Relaxed structures: In2Ga2N2AsP

In In2Ga2N2AsP, one N atom in 6 (site 2 of 4) was replaced by O or Si. All runs used one cell of 24 atoms, in which the atoms and the lattice relaxed.

In2Ga2N2AsP (Pm), relaxed in PBE:
{"group": "Pm", "cell": {"a": 6.169, "b": 11.326, "c": 6.521, "beta": 90.02}, "sites": [["As", "1a", 0.8846, 0, 0.4985], ["As", "2c", 0.8849, 0.1711, 0.9997], ["Ga", "1a", 0.0381, 0, 0.8376], ["Ga", "1b", 0.0412, 0.5, 0.329], ["Ga", "2c", 0.0394, 0.1727, 0.3391], ["Ga", "2c", 0.0403, 0.3392, 0.8275], ["In", "1a", 0.4547, 0, 0.5014], ["In", "1b", 0.4706, 0.5, 0.9992], ["In", "2c", 0.4549, 0.1679, 0.0008], ["In", "2c", 0.4702, 0.3346, 0.4998], ["N", "1a", 0.3569, 0, 0.8361], ["N", "1b", 0.3621, 0.5, 0.3315], ["N", "2c", 0.3587, 0.1689, 0.3365], ["N", "2c", 0.3603, 0.3356, 0.8312], ["P", "1b", 0.8919, 0.5, 0.9997], ["P", "2c", 0.8914, 0.3377, 0.499]]}

O substituting for N (site 2 of 4) in In2Ga2N2AsP (Pm), 1 in 6, relaxed in PBE:
24
Lattice="6.1575 0.003 0 0.0031 6.5734 0 0 0 11.4067" pbc="T T T"
In 3.364 0.02 0.004
N 3.951 2.213 -0.001
As 0.712 3.29 1.901
In 3.371 3.316 1.901
N 3.959 5.506 1.901
Ga 5.925 5.511 1.901
As 0.706 0 3.848
In 3.364 0.02 3.798
N 3.951 2.213 3.803
Ga 5.922 2.224 3.854
In 3.264 3.316 5.628
N 3.936 5.465 5.705
P 0.643 3.28 5.751
Ga 5.912 5.447 5.754
O 3.956 2.174 7.604
Ga 5.946 2.161 7.604
In 3.262 6.468 7.604
P 0.638 6.565 7.604
P 0.643 3.28 9.458
Ga 5.912 5.447 9.455
N 3.936 5.465 9.504
In 3.264 3.316 9.581
As 0.706 0 11.36
Ga 5.922 2.224 11.355

Si substituting for N (site 2 of 4) in In2Ga2N2AsP (Pm), 1 in 6, relaxed in PBE:
24
Lattice="6.3455 0.0095 0 0.01 6.5799 0 0 0 11.4322" pbc="T T T"
In 3.451 0.061 0.022
N 4.09 2.221 0.109
As 0.754 3.309 1.905
In 3.456 3.351 1.905
N 4.096 5.529 1.905
Ga 6.063 5.539 1.905
N 4.09 2.221 3.701
As 0.735 0.017 3.848
In 3.451 0.061 3.788
Ga 6.043 2.248 3.847
In 3.322 3.37 5.482
N 4.066 5.472 5.593
P 0.733 3.319 5.657
Ga 6.018 5.443 5.745
Ga 0.079 2.152 7.621
Si 4.058 2.166 7.621
In 3.313 6.295 7.621
P 0.706 6.437 7.621
Ga 6.018 5.443 9.498
P 0.733 3.319 9.586
N 4.066 5.472 9.65
In 3.322 3.37 9.761
As 0.735 0.017 11.395
Ga 6.043 2.248 11.396
